Relaxed structures: NbW3Se8

Shear strain was applied to NbW3Se8 between [001] and [010]. The strain is the decrease of the right angle between them, in hundredths of a radian. Indices refer to the conventional cell of the ordered crystal (Imm2). On the hexagonal axes of the simpler crystal in which Nb and W aren't told apart, [001] is of the type <10-10> and [010] is of the type <0001>. Only the atoms relaxed in the strained cells.

NbW3Se8 (Imm2), +1.5% shear strain between [001] and [010], relaxed in PBE+D3(BJ) (VASP):
{"group": "Cm", "cell": {"a": 25.88, "b": 3.317, "c": 5.746, "beta": 101.97}, "sites": [["Nb", "2a", 0, 0.5, 0.174], ["Se", "2a", 0.0655, 0.5, 0.8911], ["Se", "2a", 0.0681, 0, 0.3993], ["Se", "2a", 0.184, 0, 0.8556], ["Se", "2a", 0.184, 0.5, 0.3556], ["Se", "2a", 0.316, 0, 0.9794], ["Se", "2a", 0.316, 0.5, 0.4795], ["Se", "2a", 0.4319, 0.5, 0.2713], ["Se", "2a", 0.4344, 0, 0.7681], ["W", "2a", 0.25, 0, 0.5842], ["W", "2a", 0.25, 0.5, 0.0842], ["W", "2a", 0.5, 0.5, 0.6579]]}

NbW3Se8 (Imm2), +3% shear strain between [001] and [010], relaxed in PBE+D3(BJ) (VASP):
{"group": "Cm", "cell": {"a": 25.797, "b": 3.317, "c": 5.746, "beta": 101.15}, "sites": [["Nb", "2a", 0.5, 0, 0.1718], ["Se", "2a", 0.0655, 0.5, 0.8847], ["Se", "2a", 0.0681, 0, 0.3929], ["Se", "2a", 0.184, 0, 0.8619], ["Se", "2a", 0.1841, 0.5, 0.362], ["Se", "2a", 0.3161, 0.5, 0.4776], ["Se", "2a", 0.3161, 0, 0.9775], ["Se", "2a", 0.4319, 0.5, 0.2733], ["Se", "2a", 0.4343, 0, 0.7699], ["W", "2a", 0.2501, 0, 0.5864], ["W", "2a", 0.2501, 0.5, 0.0863], ["W", "2a", 0.4999, 0.5, 0.6557]]}

NbW3Se8 (Imm2), +4.5% shear strain between [001] and [010], relaxed in PBE+D3(BJ) (VASP):
{"group": "Cm", "cell": {"a": 25.716, "b": 3.317, "c": 5.747, "beta": 100.32}, "sites": [["Nb", "2a", 0.4999, 0, 0.1671], ["Se", "2a", 0.0653, 0.5, 0.8758], ["Se", "2a", 0.068, 0, 0.384], ["Se", "2a", 0.1841, 0, 0.8707], ["Se", "2a", 0.1842, 0.5, 0.3709], ["Se", "2a", 0.3162, 0.5, 0.4781], ["Se", "2a", 0.3162, 0, 0.978], ["Se", "2a", 0.4318, 0.5, 0.2728], ["Se", "2a", 0.4342, 0, 0.7694], ["W", "2a", 0.2502, 0.5, 0.091], ["W", "2a", 0.2502, 0, 0.591], ["W", "2a", 0.4998, 0.5, 0.6511]]}
